AgAuCu2In8 (P422)

This crystal was modelled from AgCuIn4 (I422; itself made from AgIn2 by substitution) by replacing 50% of the Ag by Au in an ordered pattern.

How was it computed?
Structure relaxed by r2SCAN in the program VASP. Relaxed separately: PBEsol (GPAW) and the machine-learned potential SevenNet-0.

Computing times, on virtual CPUs of a shared server
Method | k-points | One run
r2SCAN (VASP) | 6×5×5 | not given
r2SCAN (GPAW) | 6×5×5 | 4.1 min on 8 CPUs
PBEsol (GPAW) | 6×5×5 | 2.3 min on 6 CPUs
r2SCAN+rVV10 (VASP) | 6×5×5 | not given
SevenNet-0 | n/a | under 1 s on 1 CPU
One run is the wall time to compute the 12-atom cell from scratch, at fixed geometry with those k-points, plus any analysis of its bands, orbitals and charges, which differs between methods.

The density of states is a broadened average over interpolated bands, and can be 20% or more from the value at the Fermi level itself.

Where are the atoms?
Tetragonal, P422 (No. 89), with a = 6.783 Å, c = 5.473 Å
Cu 1b (0, 0, 1/2), 1c (1/2, 1/2, 0)
Au 1a (0, 0, 0)
Ag 1d (1/2, 1/2, 1/2)
In 8p (0.342, 0.157, 0.250)

What is known of its stability?
At 0 K, SevenNet-0 finds no imaginary vibration at the zone centre.

What does the calculation predict?
Property | r2SCAN | PBEsol | SevenNet-0
Formation energy (eV/atom) | −0.068 | −0.080 | −0.044
Volume per atom (Å³) | 20.98 | 20.35 | 21.91
Bulk modulus (GPa) | n/a | n/a | 52
Density of states within 0.4 eV of E_F (states/eV per atom) | 0.33 | 0.34 | n/a

It has no band gap in r2SCAN.